Crystal record: HfWMo2N4 (C2/m)

The starting structure is that of MoN (P6_3/mmc), with 1/4 of the Mo replaced by W and 1/4 of the Mo replaced by Hf in one ordered arrangement.

Structure relaxed by r2SCAN in the program VASP. Relaxed separately: PBE (VASP) and the machine-learned potential SevenNet-l3i5.

Computing times, on virtual CPUs of a shared server
Method | k-points | One run
r2SCAN (VASP) | 14×9×14 | not given
r2SCAN (GPAW) | 14×9×14 | 46 min on 8 CPUs
PBE (VASP) | 14×9×14 | not given
SevenNet-l3i5 | n/a | under 1 s on 1 CPU
One run is the wall time to compute the 8-atom cell from scratch, at fixed geometry with those k-points, plus any analysis of its bands, orbitals and charges, which differs between methods.

A machine-learned potential finds that this structure, once disturbed, distorts and gains at least 9 meV per atom. The density of states is a broadened average over interpolated bands, and can be 20% or more from the value at the Fermi level itself.

Formation energy (eV/atom): r2SCAN gives −0.742, PBE gives −0.613, SevenNet-l3i5 gives −0.632
Volume per atom (Å³): r2SCAN gives 10.48, PBE gives 10.57, SevenNet-l3i5 gives 10.69
Bulk modulus (GPa): SevenNet-l3i5 gives 247
Density of states at E_F (states/eV per atom): r2SCAN gives 0.32, PBE gives 0.37

It has no band gap in r2SCAN, and the states at the Fermi level are mainly Mo d and W d.

At 0 K, SevenNet-l3i5 finds it unstable, with imaginary vibration in a supercell of 32 atoms (down to 54i cm⁻¹).

The crystal is monoclinic (C2/m). Its primitive cell in fractional coordinates:
a, b, c = 2.923, 5.009, 6.407 Å; α, β, γ = 112.72°, 103.19°, 90°
N 0.6294 0.9612 0.2589
N 0.3706 0.0388 0.7411
N 0.1237 0.4629 0.2474
N 0.8763 0.5371 0.7526
Mo 0.2502 0.2704 0.5004
Mo 0.7498 0.7296 0.4996
Hf 0 0 0
W 0.5 0.5 0